Relaxed structures: Ba2MnNbO6

In Ba2MnNbO6, the spins of the Mn atoms were started parallel, alternating in sign from one plane of Mn to the next, or absent. The atoms, the lattice and the sizes of the moments relaxed in each state.

Ba2MnNbO6 (Fm-3m), spins ferromagnetic, unstable to distortion according to a learned potential, relaxed in r2SCAN (VASP):
{"group": "Fm-3m", "cell": {"a": 8.101}, "sites": [["Ba", "8c", 0.25, 0.25, 0.25], ["Mn", "4a", 0, 0, 0], ["Nb", "4b", 0, 0, 0.5], ["O", "24e", 0, 0, 0.2531]]}

Ba2MnNbO6 (Fm-3m), spins ferromagnetic, unstable to distortion according to a learned potential, relaxed in PBEsol (VASP):
{"group": "Fm-3m", "cell": {"a": 8.031}, "sites": [["Ba", "8c", 0.25, 0.25, 0.25], ["Mn", "4a", 0, 0, 0], ["Nb", "4b", 0, 0, 0.5], ["O", "24e", 0, 0, 0.2517]]}

Ba2MnNbO6 (Fm-3m), spins ferromagnetic, unstable to distortion according to a learned potential, relaxed in AM05 (Quantum ESPRESSO):
{"group": "Fm-3m", "cell": {"a": 8.039}, "sites": [["Ba", "8c", 0.25, 0.25, 0.25], ["Mn", "4a", 0, 0, 0], ["Nb", "4b", 0, 0, 0.5], ["O", "24e", 0, 0, 0.2516]]}

Ba2MnNbO6 (started in Fm-3m), spins alternating (001) planes, relaxed in r2SCAN (VASP):
{"group": "I4/mmm", "cell": {"a": 5.819, "c": 7.871}, "sites": [["Ba", "4d", 0, 0.5, 0.25], ["Mn", "2a", 0, 0, 0], ["Nb", "2b", 0, 0, 0.5], ["O", "4e", 0, 0, 0.2428], ["O", "8h", 0.2416, 0.2416, 0.5]]}

Ba2MnNbO6 (started in Fm-3m), spins alternating (001) planes, relaxed in PBEsol (VASP):
{"group": "I4/mmm", "cell": {"a": 5.704, "c": 7.964}, "sites": [["Ba", "4d", 0, 0.5, 0.25], ["Mn", "2a", 0, 0, 0], ["Nb", "2b", 0, 0, 0.5], ["O", "4e", 0, 0, 0.249], ["O", "8h", 0.2468, 0.2468, 0.5]]}

Ba2MnNbO6 (started in Fm-3m), spins alternating (111) planes, relaxed in r2SCAN (VASP):
{"group": "R-3m", "cell": {"a": 5.727, "c": 14.023}, "sites": [["Ba", "6c", 0, 0, 0.2499], ["Mn", "3a", 0, 0, 0], ["Nb", "3b", 0, 0, 0.5], ["O", "18h", 0.0037, 0.5018, 0.2489]]}

Ba2MnNbO6 (started in Fm-3m), spins alternating (111) planes, relaxed in PBEsol (VASP):
{"group": "R-3m", "cell": {"a": 5.68, "c": 13.909}, "sites": [["Ba", "6c", 0, 0, 0.25], ["Mn", "3a", 0, 0, 0], ["Nb", "3b", 0, 0, 0.5], ["O", "18h", 0.0021, 0.5011, 0.2493]]}

Ba2MnNbO6 (Fm-3m), no spin, relaxed in r2SCAN (VASP):
{"group": "Fm-3m", "cell": {"a": 7.976}, "sites": [["Ba", "8c", 0.25, 0.25, 0.25], ["Mn", "4a", 0, 0, 0], ["Nb", "4b", 0, 0, 0.5], ["O", "24e", 0, 0, 0.2479]]}

Ba2MnNbO6 (Fm-3m), no spin, relaxed in PBEsol (VASP):
{"group": "Fm-3m", "cell": {"a": 7.908}, "sites": [["Ba", "8c", 0.25, 0.25, 0.25], ["Mn", "4a", 0, 0, 0], ["Nb", "4b", 0, 0, 0.5], ["O", "24e", 0, 0, 0.2464]]}

Ba2MnNbO6 (Fm-3m), no spin, relaxed in AM05 (Quantum ESPRESSO):
{"group": "Fm-3m", "cell": {"a": 7.91}, "sites": [["Ba", "8c", 0.25, 0.25, 0.25], ["Mn", "4a", 0, 0, 0], ["Nb", "4b", 0, 0, 0.5], ["O", "24e", 0, 0, 0.2459]]}
